Monoclinic Ba8Ga3FeSe4 from first principles

Ba8Ga3FeSe4 was modelled from Ba2GaSe (Cmcm) by replacing 25% of the Ga by Fe in an ordered pattern.

Method
We optimised the atoms and lattice with plane-wave r2SCAN in VASP, keeping the symmetry. For comparison we relaxed it with PBEsol (GPAW) and the machine-learned potential SevenNet-l3i5.

Computing times, on virtual CPUs of a shared Intel Xeon server
Method | k-points | One run
r2SCAN (VASP) | 5×5×2 | not given
PBEsol (GPAW) | 5×5×2 | 6.8 min on 8 CPUs
HSE06 (VASP) | 3×3×1 | not given
SevenNet-l3i5 | n/a | under 1 s on 1 CPU
PBEsol+DMFT (w2dynamics) | 6×6×4 | not given
One run is the wall time to compute the 16-atom cell from scratch, at fixed geometry with those k-points, plus any analysis of its bands, orbitals and charges, which differs between methods. DMFT's k-points and times are for primitive cells, which can have fewer atoms, and one run covers its bands and all the iterations of its loop.

r2SCAN tends to overstate a metal's moments. The spins were started parallel, and another order may lie lower.

Structure
Monoclinic, Cm (No. 8), with a = 9.562 Å, b = 9.189 Å, c = 13.675 Å, β = 100.1°
Fe 2a (0.368, 0, 0.9707)
Ga 2a (0.860, 0, 0.9402), 4b (0.387, 0.248, 0.0487)
Se 2a (0.220, 0, 0.3795), 2a (0.720, 0, 0.3808), 4b (0.029, 0.250, 0.6183)
Ba 2a (0.154, 0, 0.1335), 2a (0.663, 0, 0.1344), 4b (0.092, 0.250, 0.8659), 2a (0.280, 0, 0.6203), 2a (0.781, 0, 0.6252), 4b (0.469, 0.250, 0.3748)

Properties
Formation energy (eV/atom): r2SCAN gives −1.269, PBEsol gives −1.043, SevenNet-l3i5 gives −1.076
Spin moment per atom (μB): r2SCAN gives 0.16, PBEsol gives 0.13
Volume per atom (Å³): r2SCAN gives 36.97, PBEsol gives 35.43, SevenNet-l3i5 gives 39.42
Bulk modulus (GPa): SevenNet-l3i5 gives 17

It has no band gap in r2SCAN, and the states at the Fermi level are mainly Ga p and Ba d. Dynamical mean-field theory (PBEsol+DMFT in w2dynamics; U = 6.6 eV and J = 0.82 eV on Fe d; a static U of 3 eV on Se p) describes the paramagnet at 600 K. Such results depend on U and J, and some true Mott insulators stay metals. The paramagnet is a metal whose carriers scatter off the localised d electrons of Fe, so no mass enhancement is given. It has unscreened d moments of up to 2.5 μB.

Stability
At 0 K, SevenNet-l3i5 finds no imaginary vibration in a supercell of 64 atoms. Its r2SCAN energy of mixing from Ba2GaSe and Ba2FeSe in the Cmcm structure is −13 meV/atom.